Relaxed structures: GaAl2BN4

Hydrostatic pressure was applied to GaAl2BN4. The atoms and the lattice relaxed at each pressure.

GaAl2BN4 (P3m1), at 3 GPa, relaxed in PBEsol (VASP):
{"group": "P3m1", "cell": {"a": 3.0, "c": 9.726}, "sites": [["Al", "1c", "2/3", "1/3", 0.5153], ["Al", "1c", "2/3", "1/3", 0.982], ["B", "1a", 0, 0, 0.7625], ["Ga", "1a", 0, 0, 0.2505], ["N", "1a", 0, 0, 0.4484], ["N", "1a", 0, 0, 0.9175], ["N", "1c", "2/3", "1/3", 0.1738], ["N", "1c", "2/3", "1/3", 0.7099]]}

GaAl2BN4 (P3m1), at 6 GPa, relaxed in PBEsol (VASP):
{"group": "P3m1", "cell": {"a": 2.986, "c": 9.692}, "sites": [["Al", "1c", "2/3", "1/3", 0.5155], ["Al", "1c", "2/3", "1/3", 0.9821], ["B", "1a", 0, 0, 0.7622], ["Ga", "1a", 0, 0, 0.2507], ["N", "1a", 0, 0, 0.4484], ["N", "1a", 0, 0, 0.9175], ["N", "1c", "2/3", "1/3", 0.1738], ["N", "1c", "2/3", "1/3", 0.7099]]}

GaAl2BN4 (P3m1), at 9 GPa, relaxed in PBEsol (VASP):
{"group": "P3m1", "cell": {"a": 2.973, "c": 9.659}, "sites": [["Al", "1c", "2/3", "1/3", 0.5156], ["Al", "1c", "2/3", "1/3", 0.9822], ["B", "1a", 0, 0, 0.762], ["Ga", "1a", 0, 0, 0.2509], ["N", "1a", 0, 0, 0.4484], ["N", "1a", 0, 0, 0.9174], ["N", "1c", "2/3", "1/3", 0.1737], ["N", "1c", "2/3", "1/3", 0.7099]]}

GaAl2BN4 (P3m1), at 12 GPa, relaxed in PBEsol (VASP):
{"group": "P3m1", "cell": {"a": 2.96, "c": 9.628}, "sites": [["Al", "1c", "2/3", "1/3", 0.5157], ["Al", "1c", "2/3", "1/3", 0.9822], ["B", "1a", 0, 0, 0.7617], ["Ga", "1a", 0, 0, 0.251], ["N", "1a", 0, 0, 0.4484], ["N", "1a", 0, 0, 0.9173], ["N", "1c", "2/3", "1/3", 0.1737], ["N", "1c", "2/3", "1/3", 0.7099]]}
